Relaxed structures: NaNbO3

Shear strain was applied to NaNbO3 between [1-100] and [11-20]. The strain is the decrease of the right angle between them, in hundredths of a radian. Only the atoms relaxed in the strained cells.

NaNbO3 (R3m), unstable to distortion according to a learned potential, relaxed in PBEsol (VASP):
{"group": "R3m", "cell": {"a": 5.576, "c": 6.879}, "sites": [["Na", "3a", 0, 0, 0.5178], ["Nb", "3a", 0, 0, 0.0021], ["O", "9b", 0.0046, 0.5023, 0.4746]]}

NaNbO3 (R3m), +2.25% shear strain between [1-100] and [11-20], relaxed in PBEsol (VASP):
5
Lattice="1.5783 -2.77 2.2928 1.6411 2.8062 2.2928 -3.2194 -0.0362 2.2928" pbc="T T T"
Nb 1.577 -2.746 2.306
Na 0.005 0.037 3.555
O -0.777 1.343 5.547
O -0.816 -1.406 5.571
O 1.589 0.002 5.561

NaNbO3 (R3m), +4.5% shear strain between [1-100] and [11-20], relaxed in PBEsol (VASP):
5
Lattice="1.547 -2.7518 2.2928 1.6724 2.8243 2.2928 -3.2194 -0.0724 2.2928" pbc="T T T"
Nb 1.541 -2.704 2.301
Na 0.033 0.094 3.531
O -0.769 1.303 5.542
O -0.848 -1.44 5.592
O 1.59 -0.004 5.575

NaNbO3 (R3m), +6.75% shear strain between [1-100] and [11-20], relaxed in PBEsol (VASP) (doubtful: the cells may differ in a second way, such as a distortion that only some of them made, so their differences needn't come from the stated change):
5
Lattice="1.5156 -2.7337 2.2928 1.7038 2.8424 2.2928 -3.2194 -0.1087 2.2928" pbc="T T T"
O 2.334 1.381 3.345
O 2.296 -1.37 3.362
Na 0.189 0.168 3.39
Nb -1.62 -2.776 4.527
O 1.537 -0.028 5.624
